Relaxed structures: Ba2Au2Sn

In Ba2Au2Sn, a fraction x of the Ba atoms was replaced by Sr. Every composition used one cell of 10 atoms with 4 of these sites, and the atoms and the lattice relaxed.

Ba2Au2Sn (C2/m), relaxed in PBEsol (our DFT code) (doubtful: two programs disagree under PBEsol):
{"group": "C2/m", "cell": {"a": 7.975, "b": 9.524, "c": 4.78, "beta": 126.82}, "sites": [["Au", "4i", 0.2221, 0.5, 0.7228], ["Ba", "4g", 0, 0.2968, 0], ["Sn", "2c", 0, 0, 0.5]]}

Ba2Au2Sn (C2/m), relaxed in BEEF-vdW (VASP):
{"group": "C2/m", "cell": {"a": 8.386, "b": 9.59, "c": 4.945, "beta": 126.1}, "sites": [["Au", "4i", 0.2175, 0.5, 0.7178], ["Ba", "4g", 0, 0.2935, 0], ["Sn", "2c", 0, 0, 0.5]]}

Ba2Au2Sn (C2/m), relaxed in HSE06 (our DFT code):
{"group": "C2/m", "cell": {"a": 8.106, "b": 9.686, "c": 4.877, "beta": 126.93}, "sites": [["Au", "4i", 0.2225, 0.5, 0.723], ["Ba", "4g", 0, 0.2972, 0], ["Sn", "2c", 0, 0, 0.5]]}

Ba3SrAu4Sn2 (C2), relaxed in PBEsol (our DFT code):
{"group": "C2", "cell": {"a": 7.947, "b": 9.417, "c": 7.955, "beta": 106.84}, "sites": [["Au", "4c", 0.1351, 0.4963, 0.3552], ["Au", "4c", 0.1426, 0.0006, 0.865], ["Ba", "2a", 0, 0.7036, 0], ["Ba", "2b", 0, 0.2034, 0.5], ["Ba", "2b", 0, 0.7966, 0.5], ["Sn", "4c", 0.2478, 0.0028, 0.2475], ["Sr", "2a", 0, 0.297, 0]]}

BaSrAu2Sn (C2), relaxed in PBEsol (our DFT code):
{"group": "C2", "cell": {"a": 7.914, "b": 9.318, "c": 4.689, "beta": 126.33}, "sites": [["Au", "4c", 0.2204, 0.4968, 0.7211], ["Ba", "2a", 0, 0.704, 0], ["Sn", "2b", 0, 0.0057, 0.5], ["Sr", "2a", 0, 0.2966, 0]]}

BaSrAu2Sn (C2), relaxed in BEEF-vdW (VASP):
{"group": "C2", "cell": {"a": 8.305, "b": 9.403, "c": 4.824, "beta": 125.49}, "sites": [["Au", "4c", 0.2158, 0.4974, 0.7158], ["Ba", "2a", 0, 0.7068, 0], ["Sn", "2b", 0, 0.0061, 0.5], ["Sr", "2a", 0, 0.2922, 0]]}

BaSrAu2Sn (C2), relaxed in HSE06 (our DFT code):
{"group": "C2", "cell": {"a": 8.024, "b": 9.467, "c": 4.782, "beta": 126.53}, "sites": [["Au", "4c", 0.2211, 0.4973, 0.7214], ["Ba", "2a", 0, 0.7035, 0], ["Sn", "2b", 0, 0.0048, 0.5], ["Sr", "2a", 0, 0.2972, 0]]}

BaSr3Au4Sn2 (C2), relaxed in PBEsol (our DFT code):
{"group": "C2", "cell": {"a": 7.874, "b": 9.192, "c": 7.874, "beta": 107.3}, "sites": [["Au", "4c", 0.1364, 0.501, 0.356], ["Au", "4c", 0.1427, 0.9956, 0.8636], ["Ba", "2b", 0, 0.2043, 0.5], ["Sn", "4c", 0.2478, 0.0032, 0.247], ["Sr", "2a", 0, 0.2966, 0], ["Sr", "2a", 0, 0.703, 0], ["Sr", "2b", 0, 0.7965, 0.5]]}

Sr2Au2Sn (C2/m), relaxed in PBEsol (our DFT code):
{"group": "C2/m", "cell": {"a": 7.826, "b": 9.067, "c": 4.634, "beta": 126.24}, "sites": [["Au", "4i", 0.22, 0.5, 0.7203], ["Sn", "2c", 0, 0, 0.5], ["Sr", "4g", 0, 0.2965, 0]]}

Sr2Au2Sn (C2/m), relaxed in BEEF-vdW (VASP):
{"group": "C2/m", "cell": {"a": 8.214, "b": 9.154, "c": 4.732, "beta": 125.17}, "sites": [["Au", "4i", 0.2148, 0.5, 0.7139], ["Sn", "2c", 0, 0, 0.5], ["Sr", "4g", 0, 0.2924, 0]]}

Sr2Au2Sn (C2/m), relaxed in HSE06 (our DFT code):
{"group": "C2/m", "cell": {"a": 7.917, "b": 9.199, "c": 4.721, "beta": 126.47}, "sites": [["Au", "4i", 0.221, 0.5, 0.7203], ["Sn", "2c", 0, 0, 0.5], ["Sr", "4g", 0, 0.2971, 0]]}
